Relaxed structures: Mg2Pr

In Mg2Pr, a fraction x of the Pr atoms was replaced by La. Every composition used one cell of 12 atoms with 4 of these sites, and the atoms and the lattice relaxed.

Mg2Pr (I41/amd), spin-polarized, relaxed in PBE (our DFT code):
{"group": "I4_1/amd", "origin": 2, "cell": {"a": 6.182, "c": 8.71}, "sites": [["Mg", "8c", 0, 0, 0], ["Pr", "4b", 0, 0.25, 0.375]]}

Mg2Pr (I41/amd), spin-polarized, relaxed in r2SCAN (VASP):
{"group": "I4_1/amd", "origin": 2, "cell": {"a": 6.238, "c": 8.785}, "sites": [["Mg", "8c", 0, 0, 0], ["Pr", "4b", 0, 0.25, 0.375]]}

Mg2La (I41/amd), relaxed in PBE (our DFT code):
{"group": "I4_1/amd", "origin": 2, "cell": {"a": 6.218, "c": 8.767}, "sites": [["La", "4b", 0, 0.25, 0.375], ["Mg", "8c", 0, 0, 0]]}

Mg2La (I41/amd), relaxed in r2SCAN (our DFT code):
{"group": "I4_1/amd", "origin": 2, "cell": {"a": 6.221, "c": 8.78}, "sites": [["La", "4b", 0, 0.25, 0.375], ["Mg", "8c", 0, 0, 0]]}
